Relaxed structures: WO2Cl2

A uniaxial stress strained WO2Cl2 along [100]. Positive strain is tensile. Indices refer to the conventional cell of the ordered crystal (Pmc21). The atoms and the rest of the lattice relaxed, so that the only stress is the imposed one.

WO2Cl2 (Pmc21), -1% uniaxial strain along [100], relaxed in rev-vdW-DF2 (VASP):
{"group": "Pmc2_1", "cell": {"a": 7.922, "b": 3.871, "c": 7.667}, "sites": [["Cl", "4c", 0.2878, 0.4843, 0.5465], ["O", "2a", 0, 0.0089, 0.531], ["O", "2a", 0, 0.4948, 0.7822], ["W", "2a", 0, 0.4511, 0.0158]]}

WO2Cl2 (Pmc21), -2% uniaxial strain along [100], relaxed in rev-vdW-DF2 (VASP):
{"group": "Pmc2_1", "cell": {"a": 7.842, "b": 3.872, "c": 7.67}, "sites": [["Cl", "4c", 0.2904, 0.4833, 0.5468], ["O", "2a", 0, 0.0087, 0.5308], ["O", "2a", 0, 0.4948, 0.7821], ["W", "2a", 0, 0.4511, 0.0154]]}

WO2Cl2 (Pmc21), -3% uniaxial strain along [100], relaxed in rev-vdW-DF2 (VASP):
{"group": "Pmc2_1", "cell": {"a": 7.762, "b": 3.873, "c": 7.675}, "sites": [["Cl", "4c", 0.2929, 0.4819, 0.5473], ["O", "2a", 0, 0.0084, 0.5305], ["O", "2a", 0, 0.4949, 0.782], ["W", "2a", 0, 0.4512, 0.015]]}

WO2Cl2 (Pmc21), -3% uniaxial strain along [100], other dimensions held, relaxed in rev-vdW-DF2 (VASP):
{"group": "Pmc2_1", "cell": {"a": 7.762, "b": 3.87, "c": 7.664}, "sites": [["Cl", "4c", 0.2931, 0.4828, 0.547], ["O", "2a", 0, 0.0091, 0.5306], ["O", "2a", 0, 0.4948, 0.7819], ["W", "2a", 0, 0.4508, 0.0154]]}
